Tetragonal Cr3Pt9Ga4 from first principles

The starting structure is that of Mn3Ni9Ga4 (Pm-3m), with Mn replaced by Cr, and Ni replaced by Pt.

Method
VASP relaxed the atoms and the lattice in PBE, with PBE PAW potentials (Cr_pv, Ga_d, Pt), a 520 eV cutoff, Gaussian smearing of 0.1 eV and 4×4×4 k-points along the computed cell's own vectors. The spins are collinear and spin–orbit coupling is left out, so no moment has an orbital part. An atom's moment is the part within a sphere round it, so the atoms' moments needn't add up to the cell's. In a test, such moments on V to Ni lay typically 0.2 to 0.4 μB from measured ordered moments. In a test, a search of spin orders like the one below ended with antiparallel spins for three in four known antiferromagnets, and with parallel ones for seven in eight ferromagnets.

Computing times, on virtual CPUs of a shared server
Method | k-points | Work | Runs | Total CPU time
PBE (VASP) | 4×4×4 | 1 cell of 16 atoms, relaxed | 11 | 2.9 h
A total includes any relaxation, mostly from another method's geometry, and further runs for band edges, spin states, other properties or references, whose cells and meshes can differ.

A machine-learned potential finds that the relaxed structure, once disturbed, distorts and gains about 84 meV per atom or more. The PBE formation energy is against the pure elements, each relaxed by the same method, and has no fitted corrections. In a test on known compounds, such values lay typically 0.05 eV per atom from measured enthalpies, and over 0.18 in one case of ten. It doesn't show whether the crystal is stable against other compounds.

Results
Property | Method and value
Net spin moment of the 16-atom cell | PBE gives 3.87 μB
Formation energy | PBE gives −0.415 eV/atom
Volume | PBE gives 15.01 Å³ per atom

In PBE the state given has antiparallel spins that don't cancel, and no gap or one of under 0.1 eV. Its spins started with sizes of 3 μB on Cr. The crystal was first relaxed from a start with parallel spins, and one other pattern of signs was then tried at that geometry. That lay 42 meV per atom of Cr below the first state, so it was relaxed in its turn and is the one given. The first had parallel spins, with a net moment of 11.56 μB for this cell. An order that wasn't tried may lie lower. The relaxation kept the symmetry of the atoms and their starting spins. Any distortions of under 0.02 Å were then averaged out. The crystal started in the space group Pm-3m and ended in P4/mmm. That change may belong to this one state at 0 K, and need not be seen in a sample.

Structure
The crystal is tetragonal, P4/mmm (No. 123), with a = 5.685 Å, c = 7.430 Å. These and the sites are of the conventional cell, and the computed one has 16 atoms.

Element | Site | Position | Spin moment in PBE (μB)
Cr | 2f | 0, 1/2, 0 | 3.06
Cr | 1b | 0, 0, 1/2 | −3.07
Ga | 1a | 0, 0, 0 | −0.03
Ga | 2e | 0, 1/2, 1/2 | 0.04
Ga | 1c | 1/2, 1/2, 0 | −0.03
Pt | 8r | 0.2470, 0.2470, 0.2434 | 0.06
Pt | 1d | 1/2, 1/2, 1/2 | 0.17